Relaxed structures: YTeF

One point defect at a time was put into YTeF: F vacancy; Y vacancy (next to 6 Te). The perfect cell has 24 atoms. Its lattice was held, and the atoms relaxed.

YTeF (R-3m), relaxed in PBEsol (VASP):
{"group": "R-3m", "cell": {"a": 4.092, "c": 29.323}, "sites": [["F", "6c", 0, 0, 0.1749], ["Te", "6c", 0, 0, 0.396], ["Y", "3a", 0, 0, 0], ["Y", "3b", 0, 0, 0.5]]}

A neutral F vacancy in YTeF (R-3m), 24-atom cell, relaxed in PBEsol (VASP):
{"group": "R3m", "cell": {"a": 8.185, "c": 29.323}, "sites": [["F", "3a", 0, 0, 0.832], ["F", "9b", 0.0219, 0.5109, 0.1669], ["F", "9b", 0.086, 0.543, 0.8326], ["Te", "3a", 0, 0, 0.3974], ["Te", "3a", 0, 0, 0.602], ["Te", "9b", 0.0005, 0.5003, 0.6027], ["Te", "9b", 0.0009, 0.5004, 0.3966], ["Y", "3a", 0, 0, 0.4999], ["Y", "3a", 0, 0, 0], ["Y", "9b", 0, 0.5, 0.9995], ["Y", "9b", 0.0139, 0.507, 0.4996]]}

A neutral Y vacancy (next to 6 Te) in YTeF (R-3m), 24-atom cell, relaxed in PBEsol (VASP):
{"group": "R-3m", "cell": {"a": 8.185, "c": 29.323}, "sites": [["F", "6c", 0, 0, 0.1745], ["F", "18h", 0.0011, 0.5005, 0.1747], ["Te", "6c", 0, 0, 0.3959], ["Te", "18h", 0.0197, 0.5099, 0.6053], ["Y", "3b", 0, 0, 0.5], ["Y", "9d", 0, 0.5, 0.5], ["Y", "9e", 0, 0.5, 0]]}
